Relaxed structures: Ni3Pd

In Ni3Pd, every Pd atom was replaced by Mn or Sn. Each began in the structure of Ni3Pd, and the atoms and the lattice relaxed within its symmetry.

Ni3Pd (Pm-3m), spin-polarized, relaxed in LDA (our DFT code):
{"group": "Pm-3m", "cell": {"a": 3.547}, "sites": [["Ni", "3c", 0, 0.5, 0.5], ["Pd", "1a", 0, 0, 0]]}

Ni3Pd (Pm-3m), spin-polarized, relaxed in LAK (VASP):
{"group": "Pm-3m", "cell": {"a": 3.693}, "sites": [["Ni", "3c", 0, 0.5, 0.5], ["Pd", "1a", 0, 0, 0]]}

Ni3Pd (Pm-3m), spin-polarized, relaxed in WC (SIESTA):
{"group": "Pm-3m", "cell": {"a": 3.592}, "sites": [["Ni", "3c", 0, 0.5, 0.5], ["Pd", "1a", 0, 0, 0]]}

Ni3Mn (Pm-3m), spin-polarized, relaxed in LAK (VASP):
{"group": "Pm-3m", "cell": {"a": 3.622}, "sites": [["Mn", "1a", 0, 0, 0], ["Ni", "3c", 0, 0.5, 0.5]]}

Ni3Sn (Pm-3m), relaxed in LAK (VASP):
{"group": "Pm-3m", "cell": {"a": 3.758}, "sites": [["Ni", "3c", 0, 0.5, 0.5], ["Sn", "1a", 0, 0, 0]]}

Ni3Sn (Pm-3m), relaxed in WC (SIESTA):
{"group": "Pm-3m", "cell": {"a": 3.685}, "sites": [["Ni", "3c", 0, 0.5, 0.5], ["Sn", "1a", 0, 0, 0]]}

Ni3Mn (Pm-3m), held on the lattice of Ni3Pd, spin-polarized, relaxed in r2SCAN (our DFT code):
{"group": "Pm-3m", "cell": {"a": 3.608}, "sites": [["Mn", "1a", 0, 0, 0], ["Ni", "3c", 0, 0.5, 0.5]]}

Ni3Mn (Pm-3m), held on the lattice of Ni3Pd, spin-polarized, relaxed in PBEsol (VASP):
{"group": "Pm-3m", "cell": {"a": 3.586}, "sites": [["Mn", "1a", 0, 0, 0], ["Ni", "3c", 0, 0.5, 0.5]]}

Ni3Mn (Pm-3m), held on the lattice of Ni3Pd, spin-polarized, relaxed in LDA (our DFT code):
{"group": "Pm-3m", "cell": {"a": 3.547}, "sites": [["Mn", "1a", 0, 0, 0], ["Ni", "3c", 0, 0.5, 0.5]]}

Ni3Mn (Pm-3m), held on the lattice of Ni3Pd, spin-polarized, relaxed in LAK (VASP):
{"group": "Pm-3m", "cell": {"a": 3.693}, "sites": [["Mn", "1a", 0, 0, 0], ["Ni", "3c", 0, 0.5, 0.5]]}

Ni3Mn (Pm-3m), held on the lattice of Ni3Pd, spin-polarized, relaxed in HSE06 (our DFT code):
{"group": "Pm-3m", "cell": {"a": 3.705}, "sites": [["Mn", "1a", 0, 0, 0], ["Ni", "3c", 0, 0.5, 0.5]]}
